Relaxed structures: CuCo2S4

Hydrostatic pressure was applied to CuCo2S4. The atoms and the lattice relaxed at each pressure.

CuCo2S4 (Fd-3m), relaxed in PBEsol:
{"group": "Fd-3m", "origin": 2, "cell": {"a": 9.328}, "sites": [["Co", "16d", 0, 0, 0.5], ["Cu", "8a", 0.125, 0.125, 0.125], ["S", "32e", 0.0126, 0.0126, 0.7374]]}

CuCo2S4 (Fd-3m), at 2.5 GPa, relaxed in PBEsol:
{"group": "Fd-3m", "origin": 2, "cell": {"a": 9.272}, "sites": [["Co", "16d", 0, 0, 0.5], ["Cu", "8a", 0.125, 0.125, 0.125], ["S", "32e", 0.0123, 0.0123, 0.7377]]}

CuCo2S4 (Fd-3m), at 5 GPa, relaxed in PBEsol:
{"group": "Fd-3m", "origin": 2, "cell": {"a": 9.221}, "sites": [["Co", "16d", 0, 0, 0.5], ["Cu", "8a", 0.125, 0.125, 0.125], ["S", "32e", 0.0121, 0.0121, 0.7379]]}

CuCo2S4 (Fd-3m), at 10 GPa, relaxed in PBEsol:
{"group": "Fd-3m", "origin": 2, "cell": {"a": 9.13}, "sites": [["Co", "16d", 0, 0, 0.5], ["Cu", "8a", 0.125, 0.125, 0.125], ["S", "32e", 0.0117, 0.0117, 0.7383]]}
